Relaxed structures: GeO2

Films of GeO2 were cut with (001), (100), (110) or (101) faces. Each has the bulk's composition, and bare surfaces. The in-plane lattice was held at the bulk's, and all atoms relaxed.

The (001) surface of GeO2 (P42/mnm), 11.6 Å film, relaxed in PBEsol (VASP):
24
Lattice="4.426 0 0 0 4.426 0 0 0 23.1266" pbc="T T F"
O 1.241 1.241 6.338
O 3.185 3.185 6.338
Ge 0 0 6.729
Ge 2.213 2.213 7.761
O 3.531 0.895 8.008
O 0.895 3.531 8.008
O 1.348 1.348 9.348
O 3.078 3.078 9.348
Ge 0 0 9.491
Ge 2.213 2.213 10.765
O 3.564 0.862 10.878
O 0.862 3.564 10.878
O 1.351 1.351 12.249
O 3.075 3.075 12.249
Ge 0 0 12.361
Ge 2.213 2.213 13.636
O 3.561 0.865 13.779
O 0.865 3.561 13.779
O 1.318 1.318 15.118
O 3.108 3.108 15.118
Ge 0 0 15.366
Ge 2.213 2.213 16.398
O 3.454 0.972 16.789
O 0.972 3.454 16.789

The (110) surface of GeO2 (P42/mnm), 12.5 Å film, relaxed in PBEsol (VASP):
24
Lattice="6.2593 0 0 0 2.8869 0 0 0 24.8408" pbc="T T F"
O 0 0 6.416
Ge 0 1.443 7.492
O 1.969 1.443 7.578
O 4.291 1.443 7.578
Ge 3.13 0 7.887
O 0 0 8.869
O 3.13 0 9.696
Ge 0 0 10.723
O 1.224 1.443 10.837
O 5.036 1.443 10.837
Ge 3.13 1.443 10.96
O 3.13 0 12.128
O 0 0 12.713
Ge 0 1.443 13.88
O 1.906 1.443 14.004
O 4.353 1.443 14.004
Ge 3.13 0 14.118
O 0 0 15.145
O 3.13 0 15.972
Ge 0 0 16.954
O 1.161 1.443 17.263
Ge 3.13 1.443 17.349
O 5.098 1.443 17.263
O 3.13 0 18.425

The (101) surface of GeO2 (P42/mnm), 9.7 Å film, relaxed in PBEsol (VASP):
24
Lattice="4.426 0 0 0 5.2843 0 0 0 21.7532" pbc="T T F"
O 3.69 0.385 6.346
O 2.949 3.027 6.346
Ge 4.027 1.864 7.235
Ge 2.612 4.506 7.235
O 1.427 0.421 7.913
O 0.786 3.063 7.913
O 3.486 1.69 8.966
O 3.153 4.332 8.966
Ge 2.151 0.508 9.658
Ge 0.062 3.15 9.658
O 1.325 1.996 10.427
O 0.888 4.638 10.427
O 3.101 0.607 11.326
O 3.538 3.249 11.326
Ge 2.275 2.096 12.096
Ge 4.364 4.738 12.096
O 0.94 0.913 12.787
O 1.273 3.555 12.787
O 2.999 2.182 13.84
O 3.64 4.824 13.84
Ge 0.399 0.739 14.518
Ge 1.814 3.381 14.518
O 0.736 2.219 15.407
O 1.477 4.861 15.407
